Crystal record: Ti3W2O5 (Cm)

This crystal was modelled from Ti3Mo2O5 (Cm; itself made from TiO by substitution) by replacing Mo by W.

The geometry is from r2SCAN (VASP, 520 eV cutoff) under symmetry constraints. Values from PBEsol (VASP) and the machine-learned potential PET-OMat-S follow a separate relaxation.

Computing times, on virtual CPUs of a shared server
Method | k-points | One run
r2SCAN (VASP) | 8×8×5 | not given
r2SCAN (GPAW) | 8×8×5 | 11 min on 8 CPUs
PBEsol (VASP) | 8×8×5 | not given
LAK (VASP) | 8×8×5 | not given
PET-OMat-S | n/a | under 1 s on 1 CPU
One run is the wall time to compute the 10-atom cell from scratch, at fixed geometry with those k-points, plus any analysis of its bands, orbitals and charges, which differs between methods.

The density of states is a broadened average over interpolated bands, and can be 20% or more from the value at the Fermi level itself. The k-mesh alone can make changes of about 3% in the density of states, so its trend here is hardly resolved.

The crystal is monoclinic (Cm). Its primitive cell in extended XYZ format, in Å:
10
Lattice="4.55 -2.0632 -0.1617 4.55 2.0632 -0.1617 -1.9062 0 5.7965" pbc="T T T"
O 2.676 0 5.63
O -0.004 0 4.848
O 7.171 0 0.663
O 0.927 0 1.672
O 6.324 0 3.765
Ti 1.741 0 3.681
Ti 2.914 0 0.943
Ti 4.343 0 4.492
W 5.316 0 1.815
W -0.942 0 2.917

Property | r2SCAN | PBEsol | PET-OMat-S
Formation energy (eV/atom) | −2.107 | −2.049 | n/a
Volume per atom (Å³) | 10.76 | 10.50 | 11.63
Bulk modulus (GPa) | n/a | n/a | 187
Density of states within 0.4 eV of E_F (states/eV per atom) | 0.40 | 0.45 | n/a

It has no band gap in r2SCAN, and the states at the Fermi level are mainly Ti d and W d.

At 0 K, PET-OMat-S finds no imaginary vibration in a supercell of 80 atoms.